Crystal record: Al8Pb (I4/mmm)

This crystal was built from Al8Ge (I4/mmm) by replacing Ge by Pb.

Method
r2SCAN: meta-GGA DFT (our DFT code), gave the structure
HSE06: hybrid DFT (our DFT code), relaxed for itself
PBEsol: plane-wave DFT (our DFT code), relaxed for itself
PET-MAD-S 1.6: machine-learned potential, relaxed for itself

Computing times, on virtual CPUs of a shared Intel Xeon server
Method | k-points | One run
r2SCAN (our DFT code) | 8×8×8 | 2 min on 1 CPU
r2SCAN (VASP) | 8×8×8 | not given
PBEsol (our DFT code) | 8×8×8 | 76 s on 1 CPU
r2SCAN+rVV10 (our DFT code) | 8×8×8 | 74 s on 1 CPU
SCAN+rVV10 (VASP) | 8×8×8 | not given
HSE06 (our DFT code) | 8×8×8 | 1.7 min on 8 CPUs
PET-MAD-S 1.6 | n/a | under 1 s on 1 CPU
One run is the wall time to compute the 9-atom cell from scratch, at fixed geometry with those k-points, plus any analysis of its bands, orbitals and charges, which differs between methods.

r2SCAN: This metal's shear constants change too much with the k-mesh or smearing to give. HSE06 tends to make a metal's bands too wide and its moments too large, so a GGA is often nearer to measurement. The density of states is a broadened average over interpolated bands, and can be 20% or more from the value at the Fermi level itself.

Structure
The crystal is tetragonal (I4/mmm). Its primitive cell in fractional coordinates:
a, b, c = 6.638, 6.638, 6.638 Å; α, β, γ = 95.25°, 95.25°, 144.77°
Al 0.3214 0.3214 0.6427
Al 0.6786 0.6786 0.3573
Al 0.3214 0.6786 0
Al 0.6786 0.3214 0
Al 0 0.3429 0.3429
Al 0 0.6571 0.6571
Al 0.3429 0 0.3429
Al 0.6571 0 0.6571
Pb 0 0 0

Properties
Property | r2SCAN | HSE06 | PBEsol | PET-MAD-S 1.6
Formation energy (eV/atom) | 0.166 | 0.142 | 0.123 | 0.139
Volume per atom (Å³) | 17.87 | 18.28 | 18.09 | 17.80
Bulk modulus (GPa) | 73 | 66 | 68 | 77
Density of states at E_F (states/eV per atom) | 0.39 | 0.37 | 0.42 | n/a
Highest phonon at Γ (cm⁻¹) | n/a | 283 | 280 | 298

It has no band gap in r2SCAN, and the states at the Fermi level are mainly Al p and Al s. It has none in HSE06 either.

Stability
At 0 K, PET-MAD-S 1.6 finds no imaginary vibration in a supercell of 72 atoms. In r2SCAN it is unstable against its elements.